Relaxed structures: MoNi7

One point defect at a time was put into MoNi7: Mo-on-Ni antisite (next to 12 Ni); Mo vacancy; Ni-on-Mo antisite. The perfect cell has 32 atoms. Its lattice was held, and the atoms relaxed.

A neutral Mo-on-Ni antisite (next to 12 Ni) in MoNi7 (Fm-3m), 32-atom cell, spin-polarized, relaxed in r2SCAN:
{"group": "Pm-3m", "cell": {"a": 7.078}, "sites": [["Mo", "1a", 0, 0, 0], ["Mo", "1b", 0.5, 0.5, 0.5], ["Mo", "3c", 0, 0.5, 0.5], ["Ni", "3d", 0, 0, 0.5], ["Ni", "12i", 0, 0.2494, 0.2494], ["Ni", "12j", 0.2486, 0.2486, 0.5]]}

A neutral Mo-on-Ni antisite (next to 12 Ni) in MoNi7 (Fm-3m), 32-atom cell, spin-polarized, relaxed in PBEsol:
{"group": "Pm-3m", "cell": {"a": 7.052}, "sites": [["Mo", "1a", 0, 0, 0], ["Mo", "1b", 0.5, 0.5, 0.5], ["Mo", "3c", 0, 0.5, 0.5], ["Ni", "3d", 0, 0, 0.5], ["Ni", "12i", 0, 0.2495, 0.2495], ["Ni", "12j", 0.2485, 0.2485, 0.5]]}

A neutral Mo-on-Ni antisite (next to 12 Ni) in MoNi7 (Fm-3m), 32-atom cell, spin-polarized, relaxed in r2SCAN+rVV10:
{"group": "Pm-3m", "cell": {"a": 7.056}, "sites": [["Mo", "1a", 0, 0, 0], ["Mo", "1b", 0.5, 0.5, 0.5], ["Mo", "3c", 0, 0.5, 0.5], ["Ni", "3d", 0, 0, 0.5], ["Ni", "12i", 0, 0.2494, 0.2494], ["Ni", "12j", 0.2485, 0.2485, 0.5]]}

A neutral Mo vacancy in MoNi7 (Fm-3m), 32-atom cell, spin-polarized, relaxed in r2SCAN:
{"group": "Pm-3m", "cell": {"a": 7.078}, "sites": [["Mo", "3c", 0, 0.5, 0.5], ["Ni", "1b", 0.5, 0.5, 0.5], ["Ni", "3d", 0, 0, 0.5], ["Ni", "12i", 0, 0.246, 0.246], ["Ni", "12j", 0.2501, 0.2501, 0.5]]}

A neutral Mo vacancy in MoNi7 (Fm-3m), 32-atom cell, spin-polarized, relaxed in PBEsol:
{"group": "Pm-3m", "cell": {"a": 7.052}, "sites": [["Mo", "3c", 0, 0.5, 0.5], ["Ni", "1b", 0.5, 0.5, 0.5], ["Ni", "3d", 0, 0, 0.5], ["Ni", "12i", 0, 0.2475, 0.2475], ["Ni", "12j", 0.2502, 0.2502, 0.5]]}

A neutral Mo vacancy in MoNi7 (Fm-3m), 32-atom cell, spin-polarized, relaxed in r2SCAN+rVV10:
{"group": "Pm-3m", "cell": {"a": 7.056}, "sites": [["Mo", "3c", 0, 0.5, 0.5], ["Ni", "1b", 0.5, 0.5, 0.5], ["Ni", "3d", 0, 0, 0.5], ["Ni", "12i", 0, 0.2456, 0.2456], ["Ni", "12j", 0.25, 0.25, 0.5]]}

A neutral Ni-on-Mo antisite in MoNi7 (Fm-3m), 32-atom cell, spin-polarized, relaxed in r2SCAN:
{"group": "Pm-3m", "cell": {"a": 7.078}, "sites": [["Mo", "3c", 0, 0.5, 0.5], ["Ni", "1a", 0, 0, 0], ["Ni", "1b", 0.5, 0.5, 0.5], ["Ni", "3d", 0, 0, 0.5], ["Ni", "12i", 0, 0.2482, 0.2482], ["Ni", "12j", 0.2504, 0.2504, 0.5]]}

A neutral Ni-on-Mo antisite in MoNi7 (Fm-3m), 32-atom cell, spin-polarized, relaxed in PBEsol:
{"group": "Pm-3m", "cell": {"a": 7.052}, "sites": [["Mo", "3c", 0, 0.5, 0.5], ["Ni", "1a", 0, 0, 0], ["Ni", "1b", 0.5, 0.5, 0.5], ["Ni", "3d", 0, 0, 0.5], ["Ni", "12i", 0, 0.2491, 0.2491], ["Ni", "12j", 0.2505, 0.2505, 0.5]]}

A neutral Ni-on-Mo antisite in MoNi7 (Fm-3m), 32-atom cell, spin-polarized, relaxed in r2SCAN+rVV10:
{"group": "Pm-3m", "cell": {"a": 7.056}, "sites": [["Mo", "3c", 0, 0.5, 0.5], ["Ni", "1a", 0, 0, 0], ["Ni", "1b", 0.5, 0.5, 0.5], ["Ni", "3d", 0, 0, 0.5], ["Ni", "12i", 0, 0.2481, 0.2481], ["Ni", "12j", 0.2503, 0.2503, 0.5]]}
